Crystal record: Ta3Fe5 (Cmmm)

This crystal was modelled from Ta3Co5 (Cmmm) by replacing Co by Fe.

PBEsol: plane-wave DFT (VASP), gave the structure
PET-OMat-S: machine-learned potential, relaxed for itself
LDA (VWN): all-electron DFT (FLEUR), at the PBEsol geometry

Computing times, on virtual CPUs of a shared Intel Xeon server
Method | k-points | One run
PBEsol (VASP) | 8×8×10 | not given
LDA (VWN) (FLEUR) | 8×8×10 | 15 min on 8 CPUs
PET-OMat-S | n/a | under 1 s on 1 CPU
One run is the wall time to compute the 8-atom cell from scratch, at fixed geometry with those k-points, plus any analysis of its bands, orbitals and charges, which differs between methods.

Optical values are for the mean permittivity over polarisations, from direct transitions, broadened by 0.1 eV or more, and lack excitons, local fields and phonons. They have a k-mesh of their own (12×12×14), which can leave them a few per cent off. Free electrons have Gaussian fillings of 0.2 eV here, and an assumed damping of 0.1 eV. In tests on known metals, the reflectance of orange or red light was typically 5 points off, but up to 30 in coloured ones such as copper and gold. In tests on known crystals, the index and extinction at 193 nm were typically 0.1 off, and at times 0.6. The density of states is a broadened average over interpolated bands, and can be 20% or more from the value at the Fermi level itself. Bulk Ta3Fe5 was computed with parallel spins. At its relaxed geometry under PBEsol, one antiparallel start ends about 55 meV per magnetic atom higher, and no other order was tried.

The crystal is orthorhombic (Cmmm). Its primitive cell in POSCAR format:
Ta3Fe5
1.0
-4.0184 3.1318 0
4.0184 3.1318 0
0 0 -4.0962
Fe Ta
5 3
Direct
0.5 0.5 0
0 0.5 0
0.5 0 0
0.2208 0.2208 0.5
0.7792 0.7792 0.5
0 0 0
0.7177 0.2823 0.5
0.2823 0.7177 0.5

Property | Method and value
Formation energy (eV/atom) | PBEsol gives −0.141, PET-OMat-S gives −0.121
Spin moment per atom (μB) | PBEsol gives 0.43, LDA (VWN) gives 0.37
Volume per atom (Å³) | PBEsol gives 12.89, PET-OMat-S gives 13.44
Reflectance at 589 nm (%) | PBEsol gives 60.0
Refractive index at 589 nm | PBEsol gives 4.65
Extinction coefficient at 193 nm | PBEsol gives 2.84
Density of states at E_F (states/eV per atom) | PBEsol gives 0.86, LDA (VWN) gives 0.96

It has no band gap in PBEsol, and the states at the Fermi level are mainly Fe d. LDA in the program GPAW has no result, as it didn't converge within the allowed steps. The force field EAM has no result, as it relaxes the crystal to another structure.

At 0 K, PET-OMat-S finds it unstable against strain.